Relaxed structures: Fe4GeSi3

In Fe4GeSi3, every Ge atom was replaced by Sn or Pb. Each began in the structure of Fe4GeSi3, and the atoms and the lattice relaxed within its symmetry.

Fe4SnSi3 (R3), spin-polarized, relaxed in PBEsol (VASP):
{"group": "R3", "cell": {"a": 6.408, "c": 8.147}, "sites": [["Fe", "3a", 0, 0, 0.8477], ["Fe", "9b", 0.0835, 0.6685, 0.0534], ["Si", "9b", 0.0447, 0.2638, 0.6131], ["Sn", "3a", 0, 0, 0.1528]]}

Fe4PbSi3 (R3), spin-polarized, relaxed in PBEsol (VASP):
{"group": "R3", "cell": {"a": 6.483, "c": 8.288}, "sites": [["Fe", "3a", 0, 0, 0.8447], ["Fe", "9b", 0.0078, 0.7528, 0.3884], ["Pb", "3a", 0, 0, 0.1523], ["Si", "9b", 0.0469, 0.2592, 0.6126]]}

Fe4PbSi3 (R3), held on the lattice of Fe4GeSi3, relaxed in PBEsol (VASP):
{"group": "R3", "cell": {"a": 6.277, "c": 7.755}, "sites": [["Fe", "3a", 0, 0, 0.8442], ["Fe", "9b", 0.085, 0.6718, 0.054], ["Pb", "3a", 0, 0, 0.1531], ["Si", "9b", 0.0467, 0.2623, 0.6136]]}
